Relaxed structures: WP2

Shear strain was applied to WP2 between [010] and [001]. The strain is the decrease of the right angle between them, in hundredths of a radian. Only the atoms relaxed in the strained cells.

WP2 (C2/m), +2.25% shear strain between [010] and [001], relaxed in PBEsol (VASP):
{"group": "P-1", "cell": {"a": 3.15, "b": 4.498, "c": 6.689, "alpha": 90.55, "beta": 102.55, "gamma": 109.86}, "sites": [["P", "2i", 0.1123, 0.2523, 0.9754], ["P", "2i", 0.2036, 0.8031, 0.6011], ["W", "2i", 0.4483, 0.609, 0.2937]]}

WP2 (C2/m), +4.5% shear strain between [010] and [001], relaxed in PBEsol (VASP):
{"group": "P-1", "cell": {"a": 3.15, "b": 4.482, "c": 6.661, "alpha": 91.05, "beta": 101.54, "gamma": 109.31}, "sites": [["P", "2i", 0.1108, 0.2522, 0.9752], ["P", "2i", 0.2071, 0.8034, 0.6028], ["W", "2i", 0.4447, 0.6087, 0.2934]]}

WP2 (C2/m), +6.75% shear strain between [010] and [001], relaxed in PBEsol (VASP):
{"group": "P-1", "cell": {"a": 3.151, "b": 4.466, "c": 6.634, "alpha": 91.55, "beta": 100.53, "gamma": 108.76}, "sites": [["P", "2i", 0.1093, 0.252, 0.9749], ["P", "2i", 0.2133, 0.8041, 0.6057], ["W", "2i", 0.44, 0.6082, 0.2929]]}
